Computed properties of BaNaLiGeS4 (I-4)

This crystal was modelled from BaAg2GeS4 (I-42m) by replacing Ag by Na, then replacing 50% of the Na by Li in an ordered pattern.

Our DFT code relaxed the cell in PBE, with our DFT code's soft PAW datasets, plane waves to 420 eV, Gaussian smearing of 0.02 eV. That geometry also served for the hybrid HSE06@PBE (GPAW). A copy was also relaxed with the machine-learned potential MACE-MPA-0.

Computing times, on virtual CPUs of a shared Intel Xeon (Granite Rapids) server
Method | k-points | One run
PBE (our DFT code) | 5×5×5 | 17 s on 1 CPU
r2SCAN (our DFT code) | 5×5×5 | 34 s on 1 CPU
HSE06@PBE (GPAW) | 3×3×3 | not given
MACE-MPA-0 | n/a | under 1 s on 1 CPU
One run is the wall time to compute the 8-atom cell from scratch, at fixed geometry with those k-points, plus any analysis of its bands, orbitals and charges, which differs between methods.

The HSE06@PBE k-mesh misses a band edge, which was reached by a step of 0.63 eV along the PBE bands. The formation energy's elemental references include the S8 molecule.

The crystal is tetragonal (I-4). Its primitive cell in fractional coordinates:
a, b, c = 6.339, 6.339, 6.339 Å; α, β, γ = 113.99°, 113.99°, 100.76°
S 0.1713 0.1366 0.6226
S 0.8634 0.486 0.0347
S 0.4513 0.8287 0.9653
S 0.514 0.5487 0.3774
Ge 0.5 0.5 0
Li 0.25 0.75 0.5
Na 0.75 0.25 0.5
Ba 0 0 0

Property | Method and value
Band gap (eV) | PBE gives 2.42, HSE06@PBE gives 3.50
Formation energy (eV/atom) | PBE gives −1.252, MACE-MPA-0 gives −1.228
Volume per atom (Å³) | PBE gives 24.09, MACE-MPA-0 gives 24.27
Mean static permittivity | PBE gives 10.3
Bulk modulus (GPa) | PBE gives 36, MACE-MPA-0 gives 38

In PBE the gap is direct; the valence edge is mainly S p; the conduction edge is mainly Ge s and S p.

At 0 K, PBE finds no imaginary vibration at the zone centre. Its PBE energy of mixing from BaNa2GeS4 and BaLi2GeS4 in the I-42m structure is −9 meV/atom.